Relaxed structures: HgSiCSe

Biaxial strain was applied to a sheet of HgSiCSe in its plane. Positive strain is tensile. Only the atoms relaxed in the strained cells.

A sheet of HgSiCSe, relaxed in PBE (GPAW):
4
Lattice="3.8452 0 0 -1.9226 3.33 0 0 0 16.3207" pbc="T T F"
Se 0 0 6.506
Si 0 2.22 7.682
C 0 2.22 9.473
Hg 1.923 1.11 9.796

A sheet of HgSiCSe, +1.5% biaxial strain in its plane, relaxed in PBE (GPAW):
4
Lattice="3.9029 0 0 -1.9515 3.38 0 0 0 16.3207" pbc="T T F"
Se 0 0 6.522
Si 0 2.253 7.685
C 0 2.253 9.476
Hg 1.951 1.127 9.774

A sheet of HgSiCSe, +3% biaxial strain in its plane, relaxed in PBE (GPAW):
4
Lattice="3.9606 0 0 -1.9803 3.43 0 0 0 16.3207" pbc="T T F"
Se 0 0 6.538
Si 0 2.287 7.688
C 0 2.287 9.478
Hg 1.98 1.143 9.754

A sheet of HgSiCSe, +6% biaxial strain in its plane, relaxed in PBE (GPAW):
4
Lattice="4.076 0 0 -2.038 3.5299 0 0 0 16.3207" pbc="T T F"
Se 0 0 6.57
Si 0 2.353 7.688
C 0 2.353 9.48
Hg 2.038 1.177 9.72
